Relaxed structures: SrPd2P4

In SrPd2P4, every Pd atom was replaced by Cu, Zn or Ag. Each began in the structure of SrPd2P4, and the atoms and the lattice relaxed within its symmetry.

SrCu2P4 (I4/mmm), relaxed in PBEsol:
{"group": "I4/mmm", "cell": {"a": 6.656, "c": 5.706}, "sites": [["Cu", "4d", 0, 0.5, 0.25], ["P", "8j", 0, 0.2357, 0.5], ["Sr", "2a", 0, 0, 0]]}

SrZn2P4 (I4/mmm), unstable to distortion according to a learned potential, relaxed in PBEsol:
{"group": "I4/mmm", "cell": {"a": 6.446, "c": 6.853}, "sites": [["P", "8j", 0, 0.2498, 0.5], ["Sr", "2a", 0, 0, 0], ["Zn", "4d", 0, 0.5, 0.25]]}

SrAg2P4 (I4/mmm), unstable to distortion according to a learned potential, relaxed in PBEsol:
{"group": "I4/mmm", "cell": {"a": 7.156, "c": 5.8}, "sites": [["Ag", "4d", 0, 0.5, 0.25], ["P", "8j", 0, 0.2184, 0.5], ["Sr", "2a", 0, 0, 0]]}

SrAg2P4 (I4/mmm), held on the lattice of SrPd2P4, relaxed in r2SCAN:
{"group": "I4/mmm", "cell": {"a": 6.925, "c": 5.66}, "sites": [["Ag", "4d", 0, 0.5, 0.25], ["P", "8j", 0, 0.2192, 0.5], ["Sr", "2a", 0, 0, 0]]}

SrAg2P4 (I4/mmm), held on the lattice of SrPd2P4, relaxed in PBEsol:
{"group": "I4/mmm", "cell": {"a": 6.883, "c": 5.604}, "sites": [["Ag", "4d", 0, 0.5, 0.25], ["P", "8j", 0, 0.2202, 0.5], ["Sr", "2a", 0, 0, 0]]}
